Relaxed structures: Cs2BaCd2Se4

Films of Cs2BaCd2Se4 with (010) faces were cut to different thicknesses. Each has the bulk's composition, and bare surfaces. Indices refer to the conventional cell of the ordered crystal (C2/m). The in-plane lattice was held at the bulk's, and all atoms relaxed.

The (010) surface of Cs2BaCd2Se4 (C2/m), 6.7 Å film, relaxed in HSE06:
27
Lattice="16.6025 0.0011 0 -1.3706 8.6234 0 0 0 17.4667" pbc="T T F"
Se 4.552 3.789 6.402
Se 10.681 4.836 6.402
Se 0.062 2.325 6.458
Se 15.17 6.3 6.458
Cs 10.832 1.018 6.555
Ba 7.616 4.313 6.601
Cs 4.401 7.607 6.555
Cd 2.48 2.236 6.706
Cd 12.752 6.39 6.706
Ba 0 0 8.733
Se 3.498 0.475 8.733
Se 7.793 2.015 8.733
Cd 5.164 2.604 8.733
Cs 14.231 3.486 8.733
Cs 1.002 5.139 8.733
Cd 10.068 6.021 8.733
Se 7.439 6.61 8.733
Se 11.735 8.151 8.733
Cd 2.48 2.236 10.761
Cd 12.752 6.39 10.761
Cs 10.832 1.018 10.911
Ba 7.616 4.313 10.866
Cs 4.401 7.607 10.911
Se 0.062 2.325 11.009
Se 15.17 6.3 11.009
Se 4.552 3.789 11.065
Se 10.681 4.836 11.065

The (010) surface of Cs2BaCd2Se4 (C2/m), 6.7 Å film, relaxed in PBEsol:
27
Lattice="16.2752 -0.0003 0 -1.3443 8.4384 0 0 0 17.4667" pbc="T T F"
Se 4.43 3.742 6.415
Se 10.501 4.697 6.415
Se -0.011 2.303 6.467
Se 14.943 6.136 6.467
Cs 10.58 0.92 6.605
Ba 7.466 4.219 6.623
Cs 4.352 7.519 6.605
Cd 2.39 2.172 6.739
Cd 12.541 6.267 6.739
Ba 0 0 8.733
Se 3.397 0.447 8.733
Se 7.629 1.929 8.733
Cd 5.028 2.592 8.733
Cs 13.907 3.42 8.733
Cs 1.024 5.019 8.733
Cd 9.904 5.847 8.733
Se 7.302 6.51 8.733
Se 11.535 7.992 8.733
Cd 2.39 2.172 10.727
Cd 12.541 6.267 10.727
Ba 7.466 4.219 10.843
Cs 10.58 0.92 10.862
Cs 4.352 7.519 10.862
Se -0.011 2.303 11
Se 14.943 6.136 11
Se 4.43 3.742 11.051
Se 10.501 4.697 11.051

The (010) surface of Cs2BaCd2Se4 (C2/m), 6.7 Å film, relaxed in r2SCAN:
27
Lattice="16.5422 0.0019 0 -1.3652 8.5917 0 0 0 17.4667" pbc="T T F"
Se 0.029 2.323 6.442
Se 4.507 3.797 6.407
Se 10.67 4.797 6.407
Se 15.148 6.271 6.442
Cs 10.776 0.961 6.56
Ba 7.589 4.297 6.596
Cs 4.402 7.633 6.56
Cd 2.443 2.224 6.713
Cd 12.735 6.37 6.713
Ba 0 0 8.733
Se 3.455 0.473 8.733
Se 7.744 1.982 8.733
Cd 5.118 2.611 8.733
Cs 14.137 3.471 8.733
Cs 1.04 5.123 8.733
Cd 10.059 5.983 8.733
Se 7.434 6.612 8.733
Se 11.722 8.121 8.733
Cd 2.443 2.224 10.754
Cd 12.735 6.37 10.754
Cs 10.776 0.961 10.907
Ba 7.589 4.297 10.871
Cs 4.402 7.633 10.907
Se 0.029 2.323 11.025
Se 15.148 6.271 11.025
Se 4.507 3.797 11.06
Se 10.67 4.797 11.06

The (010) surface of Cs2BaCd2Se4 (C2/m), 8.9 Å film, relaxed in HSE06:
36
Lattice="16.6025 0.0011 0 -1.3706 8.6234 0 0 0 19.6999" pbc="T T F"
Se 0.099 2.372 6.377
Se 15.133 6.253 6.377
Se 4.444 3.992 6.538
Se 10.788 4.633 6.538
Cd 2.534 2.233 6.688
Ba 7.616 4.313 6.651
Cd 12.699 6.392 6.688
Cs 10.546 0.872 6.861
Cs 4.687 7.754 6.861
Ba 0 0 8.409
Cs 14.073 3.479 8.454
Cs 1.159 5.147 8.454
Se 3.398 0.454 8.661
Se 7.619 1.991 8.666
Se 7.613 6.635 8.666
Se 11.834 8.171 8.661
Cd 5.087 2.658 8.78
Cd 10.145 5.967 8.78
Cd 2.529 1.655 10.92
Cd 12.703 6.971 10.92
Se -0.003 2.322 11.034
Se 4.218 3.859 11.038
Se 11.014 4.766 11.038
Se 15.235 6.303 11.034
Cs 10.146 0.835 11.245
Cs 5.087 7.79 11.245
Ba 7.616 4.313 11.291
Cs 13.673 3.442 12.839
Cs 1.559 5.183 12.839
Ba 0 0 13.049
Cd 5.083 2.08 13.012
Cd 10.15 6.545 13.012
Se 3.173 0.321 13.162
Se 12.06 8.304 13.162
Se 7.517 1.941 13.323
Se 7.715 6.684 13.323

The (010) surface of Cs2BaCd2Se4 (C2/m), 8.9 Å film, relaxed in PBEsol:
36
Lattice="16.2752 -0.0003 0 -1.3443 8.4384 0 0 0 19.6999" pbc="T T F"
Se 0.019 2.358 6.475
Se 4.332 3.913 6.543
Se 10.6 4.526 6.542
Se 14.913 6.081 6.475
Ba 7.466 4.219 6.638
Cs 10.378 0.838 6.832
Cd 2.439 2.166 6.767
Cd 12.492 6.273 6.767
Cs 4.554 7.601 6.832
Ba 0 0 8.49
Se 7.501 1.919 8.638
Cs 13.755 3.433 8.595
Cs 1.177 5.006 8.594
Se 7.43 6.52 8.638
Se 3.331 0.405 8.706
Se 11.601 8.034 8.706
Cd 4.993 2.606 8.763
Cd 9.938 5.833 8.763
Cd 2.473 1.614 10.937
Cd 12.459 6.825 10.937
Se 4.135 3.815 10.994
Se 10.796 4.624 10.994
Cs 9.986 0.786 11.105
Se -0.035 2.301 11.062
Se 14.967 6.138 11.062
Cs 4.945 7.652 11.105
Ba 7.466 4.219 11.21
Cd 5.027 2.054 12.933
Cs 13.363 3.381 12.868
Cs 1.567 5.057 12.868
Cd 9.905 6.385 12.933
Ba 0 0 13.062
Se 3.135 0.307 13.157
Se 7.447 1.862 13.225
Se 7.484 6.577 13.225
Se 11.797 8.132 13.158

The (010) surface of Cs2BaCd2Se4 (C2/m), 8.9 Å film, relaxed in r2SCAN:
36
Lattice="16.5422 0.0019 0 -1.3652 8.5917 0 0 0 19.6999" pbc="T T F"
Se 0.063 2.369 6.411
Se 15.115 6.225 6.411
Se 4.411 3.958 6.515
Se 10.766 4.636 6.515
Ba 7.589 4.297 6.604
Cd 2.495 2.212 6.715
Cd 12.683 6.382 6.715
Cs 10.549 0.871 6.801
Cs 4.628 7.724 6.801
Ba 0 0 8.46
Cs 13.989 3.482 8.536
Cs 1.188 5.113 8.536
Se 7.606 1.971 8.629
Se 7.572 6.624 8.629
Se 3.383 0.435 8.694
Se 11.794 8.159 8.693
Cd 5.075 2.64 8.76
Cd 10.103 5.954 8.76
Cd 2.514 1.657 10.94
Cd 12.664 6.937 10.94
Se 4.206 3.862 11.006
Se 10.972 4.732 11.006
Se -0.016 2.327 11.071
Se 15.194 6.267 11.071
Cs 10.142 0.818 11.164
Ba 7.589 4.297 11.24
Cs 5.035 7.776 11.164
Cs 13.582 3.429 12.899
Cs 1.596 5.166 12.899
Cd 5.094 2.085 12.985
Cd 10.083 6.509 12.985
Ba 0 0 13.095
Se 3.178 0.339 13.185
Se 12 8.255 13.185
Se 7.526 1.928 13.289
Se 7.651 6.666 13.289
